Tetragonal CdZn5P4 from first principles

The starting structure is that of Zn3P2 (Pn-3m), with 1/6 of the Zn replaced by Cd in one ordered arrangement.

The geometry is from PBEsol (VASP, 450 eV cutoff) under symmetry constraints. Values from the machine-learned potential PET-OMat-S follow a separate relaxation.

Computing times, on virtual CPUs of a shared server
Method | k-points | One run
PBEsol (VASP) | 6×6×6 | 3.6 min on 2 CPUs
PET-OMat-S | n/a | under 1 s on 1 CPU
One run is the wall time to compute the 10-atom cell from scratch, at fixed geometry with those k-points, plus any analysis of its bands, orbitals and charges, which differs between methods.

A machine-learned potential finds that this structure, once disturbed, distorts and gains at least 159 meV per atom. The density of states is a broadened average over interpolated bands, and can be 20% or more from the value at the Fermi level itself. The orbitals' densities at the program's own Fermi level add up to more than the PBEsol density of states. Two such values in three are over 10% too low, and some by half. The formation energy's elemental references include orthorhombic P.

data_CdZn5P4
_symmetry_space_group_name_H-M 'P-42m'
_symmetry_Int_Tables_number 111
_cell_length_a 5.759
_cell_length_b 5.759
_cell_length_c 5.629
_cell_angle_alpha 90
_cell_angle_beta 90
_cell_angle_gamma 90
loop_
_atom_site_label
_atom_site_fract_x
_atom_site_fract_y
_atom_site_fract_z
P1 0.2372 0.2372 0.2531
Zn1 0 0.5 0.5
Zn2 0 0.5 0
Zn3 0 0 0.5
Cd1 0.5 0.5 0

At 0 K, PET-OMat-S finds it unstable, with imaginary vibration at the zone centre (down to 59i cm⁻¹). In PBEsol it is unstable against its elements.

Property | PBEsol | PET-OMat-S
Formation energy (eV/atom) | 0.058 | 0.024
Volume per atom (Å³) | 18.67 | 19.71
Density of states at E_F (states/eV per atom) | 0.12 | n/a

It has no band gap in PBEsol, and the states at the Fermi level are mainly P p and Zn s.